Relaxed structures from a DFT study of 3C-SiC (F-43m) with Te on 1.56% of the Si sites (7.6×10²⁰ cm⁻³); periodic array of neutral dopants, at the undoped r2SCAN lattice

They can include metastable forms, forms that only their symmetry keeps from distorting, and reference structures, such as a clean host or a free molecule. Many lattices were held, and may come from another functional.

A doped cell (64 C, 63 Si and 1 Te atoms), relaxed in r2SCAN on the undoped crystal's lattice:
128
Lattice="0 8.7134 8.7134 8.7134 0 8.7134 8.7134 8.7134 0" pbc="T T T"
Te -0.001 0.001 -0.001
C 3.279 3.278 1.096
C 5.435 5.435 1.096
C 1.183 1.183 1.183
C 7.531 7.53 1.183
C 3.279 1.096 3.279
C 1.096 3.278 3.279
C 5.445 3.268 3.268
C 3.268 5.445 3.268
C 7.618 5.435 3.279
C 5.435 7.617 3.279
C 9.802 7.624 3.27
C 7.625 9.802 3.27
Si 4.357 4.357 4.357
Si 6.534 6.534 4.365
Si 8.714 8.713 4.367
Si 10.893 10.893 4.365
C 5.435 1.096 5.435
C 3.268 3.268 5.445
C 7.618 3.278 5.435
C 1.096 5.435 5.435
C 5.445 5.445 5.445
C 9.802 5.446 5.446
C 3.279 7.617 5.435
C 7.624 7.624 5.446
C 11.981 7.625 5.446
C 5.446 9.801 5.446
C 9.803 9.803 5.446
C 7.625 11.981 5.446
Si 6.534 4.365 6.534
Si 4.365 6.534 6.534
Si 8.714 6.536 6.537
Si 6.537 8.714 6.537
Si 10.89 8.712 6.537
Si 8.713 10.89 6.537
Si 13.062 10.893 6.534
Si 10.893 13.061 6.534
C 7.53 1.183 7.53
C 1.183 7.53 7.531
C 5.435 3.278 7.618
C 9.802 3.269 7.625
C 3.279 5.435 7.618
C 7.624 5.446 7.624
C 11.981 5.446 7.625
C 5.446 7.624 7.624
C 9.803 7.624 7.624
C 14.157 7.624 7.625
C 3.27 9.802 7.625
C 7.624 9.802 7.624
C 11.981 9.803 7.624
C 5.446 11.981 7.625
C 9.803 11.98 7.624
C 7.625 14.157 7.625
Si 8.714 4.367 8.714
Si 6.537 6.536 8.714
Si 10.89 6.536 8.713
Si 4.367 8.713 8.714
Si 8.714 8.713 8.714
Si 13.06 8.713 8.714
Si 6.537 10.89 8.713
Si 10.89 10.89 8.714
Si 15.2 10.94 8.733
Si 8.714 13.06 8.714
Si 13.07 13.07 8.717
Si 10.94 15.2 8.733
C 7.625 3.269 9.802
C 5.446 5.446 9.802
C 9.803 5.446 9.803
C 3.27 7.624 9.802
C 7.624 7.624 9.803
C 11.981 7.624 9.803
C 5.446 9.803 9.803
C 9.803 9.802 9.803
C 14.157 9.802 9.802
C 7.624 11.98 9.803
C 11.981 11.981 9.802
C 9.802 14.157 9.802
Si 10.893 4.365 10.893
Si 8.713 6.536 10.89
Si 13.062 6.534 10.893
Si 6.537 8.712 10.89
Si 10.89 8.714 10.89
Si 15.2 8.733 10.94
Si 4.365 10.893 10.893
Si 8.714 10.89 10.89
Si 13.063 10.897 10.897
Si 17.407 10.94 10.94
Si 6.534 13.061 10.893
Si 10.897 13.063 10.897
Si 15.243 13.077 10.897
Si 8.733 15.2 10.94
Si 13.077 15.243 10.897
Si 10.94 17.407 10.94
C 7.625 5.446 11.981
C 5.446 7.625 11.981
C 9.803 7.624 11.981
C 7.624 9.803 11.981
C 11.981 9.801 11.981
C 9.802 11.981 11.981
C 14.159 11.981 11.982
C 11.981 14.159 11.981
Si 10.893 6.534 13.062
Si 8.714 8.713 13.06
Si 13.07 8.716 13.07
Si 6.534 10.893 13.062
Si 10.897 10.897 13.063
Si 15.243 10.897 13.077
Si 8.717 13.07 13.07
Si 13.07 13.07 13.07
Si 17.424 13.07 13.07
Si 10.897 15.243 13.077
Si 15.243 15.243 13.063
Si 13.07 17.423 13.07
C 7.625 7.624 14.157
C 9.802 9.802 14.157
C 11.982 11.981 14.159
C 14.159 14.159 14.159
Si 10.94 8.733 15.2
Si 8.733 10.94 15.2
Si 13.077 10.897 15.243
Si 10.897 13.077 15.243
Si 15.243 13.063 15.243
Si 13.063 15.243 15.243
Si 17.407 15.2 15.2
Si 15.2 17.407 15.2
Si 10.94 10.94 17.407
Si 13.07 13.07 17.424
Si 15.2 15.2 17.407
